CsRbLiInCl6 (F-43m)

This crystal was built from Cs2AgInBr6 (Fm-3m) by replacing 50% of the Cs by Rb in an ordered pattern, then replacing Br by Cl, then replacing Ag by Li.

Method
PBEsol: plane-wave DFT (GPAW), gave the structure
HSE06@PBE: hybrid DFT (GPAW), at the PBEsol geometry
PET-MAD-S 1.6: machine-learned potential, relaxed for itself

Computing times, on virtual CPUs of a shared server
Method | k-points | One run
PBEsol (GPAW) | 6×6×6 | 3.6 min on 2 CPUs
HSE06@PBE (GPAW) | 3×3×3 | 1.7 min on 4 CPUs
PET-MAD-S 1.6 | n/a | under 1 s on 1 CPU
One run is the wall time to compute the 10-atom cell from scratch, at fixed geometry with those k-points, plus any analysis of its bands, orbitals and charges, which differs between methods.

Structure
{"space_group": "F-43m (No. 216)", "abc_angstrom": [10.152, 10.152, 10.152], "angles": [90, 90, 90], "sites": [["Cl", "24f", 0, 0, 0.2477], ["Li", "4b", 0, 0, 0.5], ["In", "4a", 0, 0, 0], ["Rb", "4d", 0.25, 0.25, 0.75], ["Cs", "4c", 0.25, 0.25, 0.25]]}

Li has 6 Cl at 2.56 Å; In has 6 Cl at 2.51 Å.

Properties
Property | Method and value
Band gap (eV) | PBEsol gives 2.90, HSE06@PBE gives 4.35
Formation energy (eV/atom) | PBEsol gives −1.717, PET-MAD-S 1.6 gives −1.953
Volume per atom (Å³) | PBEsol gives 26.16, PET-MAD-S 1.6 gives 26.90
Bulk modulus (GPa) | PET-MAD-S 1.6 gives 25
Harmonic-mean electron mass (m_e) | PBEsol gives 0.483

In PBEsol the gap is direct; the valence edge is mainly Cl p; the conduction edge is mainly In s and Cl p.

Stability
At 0 K, PET-MAD-S 1.6 finds no imaginary vibration in a supercell of 80 atoms.